Crystal record: BaBi2 (P6/mmm)

This crystal was modelled from BaSb2 (P6/mmm; itself made from BaSi2 by substitution) by replacing Sb by Bi.

How was it computed?
Quantum ESPRESSO relaxed the cell in PBE, with SPMS 1.0 norm-conserving PBE pseudopotentials, cutoffs of 60 Ry for the orbitals and 240 Ry for the density, and Gaussian smearing of 0.1 eV. A copy was also relaxed with the machine-learned potential PET-MAD-S 1.6.

Computing times, on virtual CPUs of a shared server
Method | k-points | One run
PBE (Quantum ESPRESSO) | 9×9×8 | 1.7 min on 2 CPUs
LAK (VASP) | 9×9×8 | not given
PET-MAD-S 1.6 | n/a | under 1 s on 1 CPU
One run is the wall time to compute the 3-atom cell from scratch, at fixed geometry with those k-points, plus any analysis of its bands, orbitals and charges, which differs between methods.

A machine-learned potential finds that this structure, once disturbed, distorts and gains at least 9 meV per atom. The density of states is a broadened average over interpolated bands, and can be 20% or more from the value at the Fermi level itself. The Fermi velocity is from interpolated bands, which at times puts it 10 to 20% too low.

Where are the atoms?
data_BaBi2
_symmetry_space_group_name_H-M 'P6/mmm'
_symmetry_Int_Tables_number 191
_cell_length_a 5.427
_cell_length_b 5.427
_cell_length_c 4.698
_cell_angle_alpha 90
_cell_angle_beta 90
_cell_angle_gamma 120
loop_
_atom_site_label
_atom_site_fract_x
_atom_site_fract_y
_atom_site_fract_z
Bi1 0.3333 0.6667 0.5
Ba1 0 0 0

What is known of its stability?
At 0 K, PET-MAD-S 1.6 finds a vibration that is very soft or unstable.

What does the calculation predict?
Property | PBE | PET-MAD-S 1.6
Formation energy (eV/atom) | −0.595 | −0.721
Volume per atom (Å³) | 39.94 | 40.11
Bulk modulus (GPa) | n/a | 28
Density of states at E_F (states/eV per atom) | 0.69 | n/a
Mean Fermi velocity (10⁵ m/s) | 5.4 | n/a

It has no band gap in PBE, and the states at the Fermi level are mainly Bi p. With 11×11×11 k-points in place of 9×9×8, PBE gives a mean Fermi velocity of 4.9 × 10⁵ m/s.